Relaxed structures from a DFT study of Be on Al's site in AlP (F-43m)

They can include metastable forms, forms that only their symmetry keeps from distorting, and reference structures, such as a clean host or a free molecule. Many lattices were held, and may come from another functional.

A supercell with the defect (31 Al, 1 Be and 32 P atoms, charge -1), relaxed in r2SCAN:
64
Lattice="0 10.945 0 -10.945 0 0 0 0 10.945" pbc="T T T"
Al -5.472 0 0
Be 0 0.001 -0.001
Al -8.247 2.698 0.022
Al -5.472 5.473 0
Al 0 5.473 0
Al -2.697 8.248 0.022
P -9.654 1.291 1.292
P -1.292 9.653 1.292
P -4.098 1.366 1.367
P -6.85 4.095 1.363
P -1.367 4.097 1.367
P -9.579 6.847 1.367
P -4.096 6.849 1.363
P -6.848 9.578 1.367
Al -8.247 0.023 2.697
Al -10.922 2.698 2.697
Al -5.473 2.732 2.731
Al -8.213 5.472 2.731
Al -2.731 5.474 2.731
Al -5.471 8.214 2.731
Al -0.022 8.248 2.697
Al -2.697 10.923 2.697
P -6.85 1.362 4.096
P -1.367 1.366 4.098
P -9.583 4.095 4.096
P -4.104 4.103 4.104
P -6.842 6.841 4.104
P -1.363 6.849 4.096
P -9.579 9.578 4.098
P -4.096 9.582 4.096
Al -5.472 0 5.472
Al 0 0 5.472
Al -8.213 2.732 5.471
Al -2.731 2.732 5.473
Al -5.472 5.473 5.472
Al 0 5.473 5.472
Al -8.213 8.214 5.473
Al -2.731 8.214 5.471
P -9.579 1.366 6.848
P -6.842 4.103 6.842
P -4.104 6.841 6.842
P -1.367 9.578 6.848
P -4.096 1.362 6.85
P -1.363 4.095 6.85
P -9.583 6.849 6.85
P -6.85 9.582 6.85
Al -2.697 0.023 8.247
Al -5.471 2.732 8.213
Al -0.022 2.698 8.247
Al -8.213 5.474 8.213
Al -2.731 5.472 8.213
Al -10.922 8.248 8.247
Al -5.473 8.214 8.213
Al -8.247 10.923 8.247
P -6.848 1.366 9.579
P -9.579 4.097 9.579
P -4.096 4.095 9.583
P -6.85 6.849 9.583
P -1.367 6.847 9.579
P -4.098 9.578 9.579
P -1.292 1.291 9.654
P -9.654 9.653 9.654
Al -2.697 2.698 10.922
Al -8.247 8.248 10.922

A supercell with the defect (107 Al, 1 Be and 108 P atoms, charge -1), relaxed in r2SCAN:
216
Lattice="0 16.4175 0 -16.4175 0 0 0 0 16.4175" pbc="T T T"
Al -10.958 0 0
Al -5.46 0 0
Be 0.001 0.001 -0.001
Al -13.725 2.692 0.023
Al -8.209 2.733 0
Al -10.956 5.462 0.003
Al 0 5.46 0
Al -13.684 8.209 0
Al -8.209 8.209 0
Al -2.733 8.209 0
Al -5.462 10.956 0.002
Al 0 10.958 0
Al -8.209 13.685 0
Al -2.692 13.725 0.023
P -15.129 1.288 1.289
P -1.288 15.13 1.288
P -9.58 1.367 1.367
P -4.094 1.366 1.366
P -12.328 4.09 1.362
P -6.838 4.102 1.368
P -1.367 4.094 1.367
P -15.05 6.838 1.367
P -9.58 6.837 1.366
P -4.102 6.838 1.368
P -12.315 9.579 1.368
P -6.837 9.58 1.366
P -1.367 9.58 1.367
P -15.051 12.323 1.367
P -9.579 12.315 1.368
P -4.089 12.328 1.361
P -12.323 15.051 1.367
P -6.838 15.05 1.367
Al -13.724 0.023 2.693
Al -8.209 0 2.733
Al -16.395 2.693 2.693
Al -10.955 2.734 2.734
Al -5.463 2.729 2.729
Al -13.684 5.463 2.734
Al -8.209 5.47 2.734
Al -2.729 5.463 2.729
Al -10.948 8.209 2.734
Al -5.47 8.209 2.734
Al 0 8.209 2.733
Al -8.208 10.948 2.734
Al -13.688 10.955 2.729
Al -2.733 10.955 2.733
Al -10.955 13.689 2.729
Al -5.462 13.684 2.733
Al -0.023 13.725 2.692
Al -2.692 16.395 2.692
P -12.328 1.361 4.09
P -6.838 1.368 4.102
P -1.366 1.367 4.094
P -15.056 4.09 4.09
P -9.579 4.102 4.102
P -4.103 4.103 4.103
P -12.316 6.839 4.102
P -6.84 6.84 4.103
P -1.368 6.838 4.102
P -15.05 9.579 4.102
P -9.577 9.577 4.103
P -4.102 9.579 4.102
P -12.315 12.315 4.103
P -6.838 12.316 4.102
P -1.361 12.328 4.089
P -9.579 15.05 4.102
P -15.051 15.051 4.094
P -4.089 15.056 4.089
Al -10.955 0.002 5.462
Al 0 0 5.46
Al -13.684 2.734 5.463
Al -8.209 2.734 5.47
Al -2.729 2.729 5.463
Al -16.415 5.462 5.462
Al -10.947 5.471 5.471
Al -5.47 5.47 5.47
Al -13.684 8.209 5.47
Al -8.209 8.209 5.471
Al -2.734 8.209 5.47
Al -10.947 10.948 5.47
Al -5.47 10.947 5.47
Al -0.002 10.956 5.462
Al -13.688 13.689 5.463
Al -8.208 13.684 5.47
Al -2.733 13.684 5.462
Al -5.462 16.415 5.462
P -15.05 1.367 6.838
P -9.58 1.366 6.837
P -4.102 1.368 6.838
P -12.316 4.102 6.839
P -6.84 4.103 6.84
P -1.368 4.102 6.839
P -15.052 6.837 6.837
P -9.577 6.84 6.84
P -4.103 6.84 6.84
P -12.315 9.577 6.84
P -6.84 9.577 6.84
P -1.366 9.58 6.837
P -15.05 12.315 6.838
P -9.577 12.314 6.84
P -4.102 12.316 6.838
P -12.315 15.05 6.839
P -6.837 15.052 6.837
P -1.367 15.05 6.838
Al -13.684 0 8.209
Al -8.209 0 8.209
Al -2.733 0 8.209
Al -10.948 2.734 8.209
Al -5.47 2.734 8.209
Al 0 2.733 8.209
Al -13.684 5.47 8.209
Al -8.209 5.471 8.209
Al -2.734 5.47 8.209
Al -10.947 8.209 8.209
Al -5.471 8.209 8.209
Al 0 8.209 8.209
Al -13.684 10.948 8.209
Al -8.209 10.947 8.209
Al -2.734 10.948 8.208
Al -10.948 13.684 8.209
Al -5.47 13.684 8.208
Al 0 13.685 8.209
P -12.316 1.368 9.579
P -6.837 1.366 9.58
P -1.367 1.367 9.58
P -15.05 4.102 9.579
P -9.577 4.103 9.577
P -4.102 4.102 9.579
P -12.315 6.84 9.578
P -6.84 6.84 9.577
P -1.366 6.837 9.58
P -15.052 9.58 9.58
P -9.577 9.577 9.577
P -4.103 9.577 9.577
P -12.316 12.315 9.579
P -6.84 12.314 9.577
P -1.368 12.315 9.579
P -4.102 15.05 9.579
P -15.05 15.05 9.58
P -9.58 15.051 9.58
Al -8.209 2.734 10.948
Al -10.948 5.47 10.948
Al -5.471 5.471 10.947
Al -13.684 8.209 10.948
Al -8.209 8.209 10.947
Al -2.734 8.209 10.948
Al -10.947 10.947 10.947
Al -5.47 10.948 10.947
Al -8.209 13.684 10.948
Al -5.462 0.002 10.955
Al 0 0 10.958
Al -13.689 2.728 10.955
Al -2.734 2.734 10.955
Al -0.003 5.462 10.956
Al -16.415 10.955 10.955
Al -13.684 13.684 10.955
Al -2.729 13.689 10.955
Al -10.956 16.415 10.956
P -15.052 1.366 12.324
P -9.579 1.368 12.316
P -4.09 1.361 12.328
P -12.315 4.102 12.315
P -6.839 4.102 12.316
P -1.362 4.09 12.328
P -15.05 6.838 12.316
P -9.577 6.84 12.315
P -4.102 6.839 12.316
P -12.316 9.579 12.316
P -6.84 9.577 12.315
P -1.368 9.579 12.315
P -15.056 12.328 12.328
P -9.579 12.315 12.316
P -4.103 12.315 12.315
P -6.839 15.05 12.315
P -12.328 15.056 12.328
P -1.367 15.051 12.323
Al -8.209 0 13.684
Al -2.693 0.023 13.724
Al -10.955 2.728 13.689
Al -5.463 2.734 13.684
Al -0.023 2.692 13.725
Al -13.689 5.462 13.689
Al -8.209 5.47 13.684
Al -2.734 5.463 13.684
Al -10.948 8.209 13.684
Al -5.47 8.209 13.684
Al 0 8.209 13.684
Al -8.209 10.948 13.684
Al -13.684 10.955 13.684
Al -2.729 10.955 13.688
Al -16.395 13.725 13.725
Al -10.955 13.684 13.684
Al -5.463 13.689 13.688
Al -13.725 16.394 13.725
P -9.579 4.102 15.05
P -12.316 6.838 15.05
P -4.102 9.579 15.05
P -6.838 12.315 15.05
P -1.289 1.288 15.129
P -12.324 1.366 15.052
P -6.838 1.367 15.05
P -15.052 4.094 15.052
P -4.09 4.09 15.056
P -6.837 6.837 15.052
P -1.367 6.838 15.05
P -15.05 9.579 15.05
P -9.58 9.58 15.052
P -12.328 12.328 15.056
P -1.366 12.323 15.051
P -15.129 15.128 15.129
P -9.58 15.05 15.05
P -4.094 15.051 15.051
Al -2.693 2.693 16.394
Al -5.462 5.462 16.415
Al -10.955 10.955 16.415
Al -13.724 13.725 16.395

A supercell with the defect (31 Al, 1 Be and 32 P atoms, charge -1), relaxed in HSE06 with r2SCAN's correction to the forces for the k-mesh:
64
Lattice="0 10.9393 0 -10.9393 0 0 0 0 10.9393" pbc="T T T"
Al -5.469 0 -0.001
Be 0.001 0.001 -0.001
Al -8.244 2.696 0.022
Al -5.469 5.47 -0.001
Al 0.001 5.47 0
Al -2.695 8.245 0.022
P -9.654 1.286 1.286
P -1.286 9.653 1.286
P -4.096 1.366 1.367
P -6.847 4.092 1.362
P -1.367 4.095 1.367
P -9.574 6.843 1.367
P -4.093 6.846 1.362
P -6.844 9.573 1.367
Al -8.244 0.023 2.694
Al -10.916 2.695 2.694
Al -5.47 2.73 2.729
Al -8.209 5.469 2.729
Al -2.729 5.471 2.729
Al -5.468 8.21 2.729
Al -0.022 8.245 2.695
Al -2.695 10.917 2.695
P -6.847 1.361 4.093
P -1.367 1.366 4.096
P -9.579 4.092 4.093
P -4.102 4.101 4.102
P -6.839 6.838 4.102
P -1.362 6.846 4.093
P -9.574 9.573 4.096
P -4.093 9.577 4.093
Al -5.469 0.001 5.469
Al 0.001 0 5.469
Al -8.209 2.73 5.468
Al -2.729 2.73 5.47
Al -5.469 5.47 5.469
Al 0.001 5.47 5.469
Al -8.209 8.21 5.47
Al -2.729 8.21 5.468
P -9.573 1.366 6.844
P -4.093 1.361 6.847
P -6.839 4.101 6.839
P -1.362 4.092 6.847
P -9.579 6.847 6.848
P -4.102 6.838 6.839
P -6.847 9.578 6.847
P -1.367 9.573 6.844
Al -2.694 0.023 8.244
Al -5.468 2.73 8.209
Al -0.022 2.696 8.244
Al -8.209 5.471 8.209
Al -2.729 5.469 8.209
Al -10.916 8.245 8.244
Al -5.47 8.21 8.209
Al -8.244 10.918 8.244
P -6.844 1.366 9.573
P -9.573 4.095 9.573
P -4.093 4.092 9.579
P -6.847 6.847 9.579
P -1.367 6.843 9.574
P -4.096 9.573 9.574
P -1.287 1.286 9.654
P -9.654 9.653 9.654
Al -2.694 2.695 10.916
Al -8.244 8.245 10.916

A supercell with the defect (31 Al, 1 Be and 32 P atoms, charge -1), relaxed in PBEsol with r2SCAN's correction to the forces for the k-mesh:
64
Lattice="0 10.9427 0 -10.9427 0 0 0 0 10.9427" pbc="T T T"
Al -5.471 0.001 -0.001
Al -8.248 2.694 0.024
Al -5.471 5.472 0
Al 0.001 5.472 0
Al -2.693 8.25 0.023
P -9.664 1.278 1.281
P -1.277 9.665 1.277
P -4.096 1.366 1.367
P -6.85 4.092 1.361
P -1.367 4.096 1.367
P -9.576 6.846 1.367
P -4.093 6.85 1.361
P -6.847 9.576 1.367
Al -8.248 0.024 2.694
Al -10.919 2.695 2.694
Al -5.472 2.731 2.73
Al -8.212 5.471 2.73
Al -2.73 5.473 2.73
Al -5.47 8.213 2.73
Al -0.023 8.25 2.693
Al -2.693 10.92 2.693
P -6.851 1.36 4.093
P -1.367 1.366 4.096
P -9.582 4.092 4.093
P -4.103 4.102 4.103
P -6.841 6.84 4.103
P -1.361 6.85 4.093
P -9.576 9.575 4.096
P -4.093 9.582 4.093
Al -5.471 0 5.471
Al 0.001 0.001 5.471
Al -8.212 2.731 5.471
Al -2.73 2.731 5.472
Al -5.471 5.472 5.471
Al 0 5.472 5.471
Al -8.212 8.212 5.472
Al -2.73 8.213 5.47
P -9.577 1.366 6.848
P -6.841 4.102 6.841
P -4.103 6.84 6.841
P -1.367 9.576 6.847
P -4.093 1.361 6.851
P -1.361 4.092 6.85
P -9.582 6.849 6.851
P -6.85 9.581 6.85
Al -2.694 0.024 8.248
Al -5.471 2.731 8.212
Al -0.024 2.694 8.248
Al -8.212 5.472 8.212
Al -2.73 5.471 8.212
Al -10.919 8.249 8.248
Al -5.472 8.212 8.212
Al -8.248 10.919 8.248
P -6.848 1.366 9.577
P -9.577 4.095 9.577
P -4.093 4.092 9.582
P -6.851 6.849 9.582
P -1.367 6.846 9.576
P -4.096 9.575 9.576
P -1.281 1.278 9.664
P -9.664 9.662 9.664
Be -10.94 0.003 10.94
Al -2.694 2.695 10.919
Al -8.248 8.249 10.919
